Computed properties of SnMo2ReS8 (P3m1)

SnMo2ReS8 was built from TiMo2ReS8 (P3m1; itself made from MoS2 by substitution) by replacing Ti by Sn.

GPAW relaxed the cell in PBE+D3(BJ), with GPAW's PBE PAW data sets, plane waves to 550 eV, Gaussian smearing of 0.1 eV, D3(BJ) dispersion.

Computing times, on virtual CPUs of a shared server
Method | k-points | One run
PBE+D3(BJ) (GPAW) | 12×12×2 | 2.1 min on 8 CPUs
One run is the wall time to compute the 12-atom cell from scratch, at fixed geometry with those k-points, plus any analysis of its bands, orbitals and charges, which differs between methods.

A machine-learned potential finds that this structure, once disturbed, distorts and gains at least 13 meV per atom. The density of states is a broadened average over interpolated bands, and can be 20% or more from the value at the Fermi level itself. The formation energy's elemental references include the S8 molecule.

The crystal is trigonal (P3m1). Its primitive cell in extended XYZ format, in Å:
12
Lattice="1.6422 -2.8444 0 1.6422 2.8444 0 0 0 23.696" pbc="T T T"
S 1.642 -0.948 7.419
S 1.642 0.948 4.529
S 1.642 -0.948 10.328
S 1.642 0.948 1.487
S 1.642 -0.948 19.235
S 1.642 0.948 16.416
S 1.642 -0.948 22.282
S 1.642 0.948 13.083
Sn 1.642 -0.948 14.757
Mo 1.642 -0.948 3.01
Mo 1.642 0.948 20.76
Re 1.642 0.948 8.871

Method | Formation energy (eV/atom) | Volume per atom (Å³) | Density of states within 0.4 eV of E_F (states/eV per atom)
PBE+D3(BJ) | −0.600 | 18.45 | 0.26

It has no band gap in PBE+D3(BJ), and the states at the Fermi level are mainly Re d.